Relaxed structures: Au3Cu4Si

In Au3Cu4Si at 9 GPa, every Cu atom was replaced by Ni, Ag or Pt. Each began in the structure of Au3Cu4Si, and the atoms and the lattice relaxed at 9 GPa within its symmetry.

Au3Cu4Si (P4/mmm), at 9 GPa, relaxed in r2SCAN (VASP) (doubtful):
{"group": "P4/mmm", "cell": {"a": 2.761, "c": 14.029}, "sites": [["Au", "1c", 0.5, 0.5, 0], ["Au", "2h", 0.5, 0.5, 0.2579], ["Cu", "2g", 0, 0, 0.1291], ["Cu", "2g", 0, 0, 0.3932], ["Si", "1d", 0.5, 0.5, 0.5]]}

Au3Ni4Si (P4/mmm), at 9 GPa, relaxed in r2SCAN (VASP):
{"group": "P4/mmm", "cell": {"a": 2.77, "c": 13.131}, "sites": [["Au", "1c", 0.5, 0.5, 0], ["Au", "2h", 0.5, 0.5, 0.2635], ["Ni", "2g", 0, 0, 0.1323], ["Ni", "2g", 0, 0, 0.4042], ["Si", "1d", 0.5, 0.5, 0.5]]}

Au3Ni4Si (P4/mmm), at 9 GPa, relaxed in PBEsol (VASP):
{"group": "P4/mmm", "cell": {"a": 2.759, "c": 13.033}, "sites": [["Au", "1c", 0.5, 0.5, 0], ["Au", "2h", 0.5, 0.5, 0.2632], ["Ni", "2g", 0, 0, 0.1321], ["Ni", "2g", 0, 0, 0.4033], ["Si", "1d", 0.5, 0.5, 0.5]]}

Au3Ag4Si (P4/mmm), at 9 GPa, relaxed in r2SCAN (VASP):
{"group": "P4/mmm", "cell": {"a": 2.806, "c": 16.36}, "sites": [["Ag", "2g", 0, 0, 0.1269], ["Ag", "2g", 0, 0, 0.3829], ["Au", "1c", 0.5, 0.5, 0], ["Au", "2h", 0.5, 0.5, 0.2536], ["Si", "1d", 0.5, 0.5, 0.5]]}

Au3Ag4Si (P4/mmm), at 9 GPa, relaxed in PBEsol (VASP):
{"group": "P4/mmm", "cell": {"a": 2.787, "c": 16.098}, "sites": [["Ag", "2g", 0, 0, 0.1269], ["Ag", "2g", 0, 0, 0.3831], ["Au", "1c", 0.5, 0.5, 0], ["Au", "2h", 0.5, 0.5, 0.2537], ["Si", "1d", 0.5, 0.5, 0.5]]}

Au3Pt4Si (P4/mmm), at 9 GPa, relaxed in r2SCAN (VASP) (doubtful):
{"group": "P4/mmm", "cell": {"a": 2.868, "c": 14.745}, "sites": [["Au", "1c", 0.5, 0.5, 0], ["Au", "2h", 0.5, 0.5, 0.2615], ["Pt", "2g", 0, 0, 0.1309], ["Pt", "2g", 0, 0, 0.4024], ["Si", "1d", 0.5, 0.5, 0.5]]}

Au3Pt4Si (P4/mmm), at 9 GPa, relaxed in PBEsol (VASP):
{"group": "P4/mmm", "cell": {"a": 2.861, "c": 14.518}, "sites": [["Au", "1c", 0.5, 0.5, 0], ["Au", "2h", 0.5, 0.5, 0.2609], ["Pt", "2g", 0, 0, 0.1305], ["Pt", "2g", 0, 0, 0.401], ["Si", "1d", 0.5, 0.5, 0.5]]}
